Relaxed structures: LiCuGa2S4

The Li and Ga atoms of LiCuGa2S4 were arranged in different patterns on the sites that they share. All patterns used one cell of 16 atoms with 6 of these sites, and the atoms and the lattice relaxed.

LiCuGa2S4 (C2), relaxed in PBEsol (VASP) (doubtful):
{"group": "C2", "cell": {"a": 7.602, "b": 10.437, "c": 5.376, "beta": 134.99}, "sites": [["Cu", "2b", 0, 0.25, 0.5], ["Ga", "2a", 0, 0.5, 0], ["Ga", "2b", 0, 0.75, 0.5], ["Li", "2a", 0, 0.0001, 0], ["S", "4c", 0.243, 0.3719, 0.9991], ["S", "4c", 0.2438, 0.6281, 0.4866]]}

LiCuGa2S4 (Fmm2), relaxed in PBEsol (VASP) (doubtful):
{"group": "Fmm2", "cell": {"a": 7.393, "b": 7.396, "c": 10.98}, "sites": [["Cu", "4a", 0, 0, 0.75], ["Ga", "8b", 0.25, 0.25, 0], ["Li", "4a", 0, 0, 0.25], ["S", "8c", 0, 0.2438, 0.8761], ["S", "8d", 0.2439, 0, 0.6239]]}

LiCuGa2S4 (Ama2), relaxed in PBEsol (VASP) (doubtful):
{"group": "Ama2", "cell": {"a": 7.504, "b": 7.561, "c": 10.593}, "sites": [["Cu", "4b", 0.25, 0.2581, 0.7504], ["Ga", "4a", 0, 0, 0.4934], ["Ga", "4b", 0.25, 0.2198, 0.2496], ["Li", "4a", 0, 0, 0.0045], ["S", "4b", 0.25, 0.4944, 0.6225], ["S", "4b", 0.25, 0.4989, 0.1316], ["S", "8c", 0, 0.2489, 0.374]]}

LiCuGa2S4 (Aem2), relaxed in PBEsol (VASP) (doubtful):
{"group": "Aem2", "cell": {"a": 7.596, "b": 7.521, "c": 10.624}, "sites": [["Cu", "4c", 0.248, 0.25, 0.7509], ["Ga", "4b", 0.5, 0, 0.0102], ["Ga", "4c", 0.2404, 0.25, 0.2498], ["Li", "4a", 0, 0, 0.4914], ["S", "4c", 0.0012, 0.25, 0.3656], ["S", "4c", 0.4977, 0.25, 0.876], ["S", "8d", 0.2543, 0.0019, 0.6281]]}
